Computed properties of LaLuAl2O6 (I-42m)

LaLuAl2O6 was built from LaYAl2O6 (I-42m; itself made from LaAlO3 by substitution) by replacing Y by Lu.

Structure relaxed by PBEsol in our DFT code. Also run on that structure: SCAN (VASP). Relaxed separately: the machine-learned potential CHGNet 0.3.0.

Computing times, on virtual CPUs of a shared Intel Xeon (Granite Rapids) server
Method | k-points | One run
PBEsol (our DFT code) | 6×6×6 | 51 s on 1 CPU
SCAN (VASP) | 6×6×6 | not given
CHGNet 0.3.0 | n/a | under 1 s on 1 CPU
One run is the wall time to compute the 10-atom cell from scratch, at fixed geometry with those k-points, plus any analysis of its bands, orbitals and charges, which differs between methods.

A machine-learned potential finds that this structure, once disturbed, distorts and gains at least 30 meV per atom.

{"space_group": "I-42m (No. 121)", "abc_angstrom": [5.242, 5.242, 7.516], "angles": [90, 90, 90], "sites": [["O", "8i", 0.3047, 0.3047, 0.2662], ["O", "4c", 0, 0.5, 0], ["Al", "4d", 0, 0.5, 0.25], ["Lu", "2a", 0, 0, 0], ["La", "2b", 0, 0, 0.5]]}

Lu has 8 O at 2.28 to 2.62 Å.

Property | Method and value
Band gap (eV) | PBEsol gives 3.80, SCAN gives 4.36
Formation energy (eV/atom) | PBEsol gives −3.336
Volume per atom (Å³) | PBEsol gives 10.33, CHGNet 0.3.0 gives 10.58
Harmonic-mean electron mass (m_e) | PBEsol gives 0.711
Harmonic-mean hole mass (m_e) | PBEsol gives 1.05
Highest TO phonon at Γ (cm⁻¹) | PBEsol gives 758, CHGNet 0.3.0 gives 738

In PBEsol the gap is direct; the valence edge is mainly O p; the conduction edge is mainly Lu d and La d.

At 0 K, PBEsol finds it unstable, with imaginary vibration at the zone centre (down to 151i cm⁻¹).